Computed properties of Rb2Ca2SbBi (P4mm)

This crystal was built from K2Ca2SbBi (P4mm) by replacing K by Rb.

How was it computed?
r2SCAN: meta-GGA DFT (our DFT code), gave the structure
HSE06: hybrid DFT (our DFT code), relaxed for itself
PBEsol: plane-wave DFT (our DFT code), relaxed for itself

Computing times, on virtual CPUs of a shared AMD EPYC server
Method | k-points | One run
r2SCAN (our DFT code) | 5×5×3 | 44 s on 1 CPU
PBEsol (our DFT code) | 5×5×3 | 25 s on 1 CPU
SCAN (VASP) | 5×5×3 | not given
HSE06 (our DFT code) | 3×3×2 | 49 s on 1 CPU
HISS+SOC (our DFT code) | 3×3×2 | 3.1 min on 2 CPUs
One run is the wall time to compute the 6-atom cell from scratch, at fixed geometry with those k-points, plus any analysis of its bands, orbitals and charges, which differs between methods. Semilocal runs correct the energies, forces and stresses of HSE06 (our DFT code) and HISS+SOC (our DFT code) for a coarse k-mesh, and a single run's time leaves them out.

Spin-orbit coupling is left out of the properties listed below, though the crystal holds Bi and Sb. The HSE06 k-mesh is coarse, which can put its gap about 0.05 eV off.

Where are the atoms?
{"space_group": "P4mm (No. 99)", "abc_angstrom": [5.424, 5.424, 8.577], "angles": [90, 90, 90], "sites": [["Rb", "1a", 0, 0, 0.9991], ["Rb", "1b", 0.5, 0.5, 0.2704], ["Ca", "2c", 0, 0.5, 0.6394], ["Sb", "1b", 0.5, 0.5, 0.831], ["Bi", "1a", 0, 0, 0.4373]]}

What does the calculation predict?
Property | Method and value
Band gap (eV) | r2SCAN gives 1.71, HSE06 gives 1.75, PBEsol gives 1.25
Formation energy (eV/atom) | r2SCAN gives −0.948, HSE06 gives −0.863, PBEsol gives −0.767
Volume per atom (Å³) | r2SCAN gives 42.06, HSE06 gives 42.25, PBEsol gives 40.62
Mean static permittivity | r2SCAN gives 10.9, PBEsol gives 12.2
Bulk modulus (GPa) | HSE06 gives 18, PBEsol gives 18
Harmonic-mean electron mass (m_e) | r2SCAN gives 0.218, HSE06 gives 0.193, PBEsol gives 0.185

In r2SCAN the gap is indirect; the valence edge is mainly Bi p and Sb p. AK13 in the program VASP disagrees on the band gap, giving 2.79 eV.

What is known of its stability?
At 0 K, r2SCAN finds no imaginary vibration at the zone centre.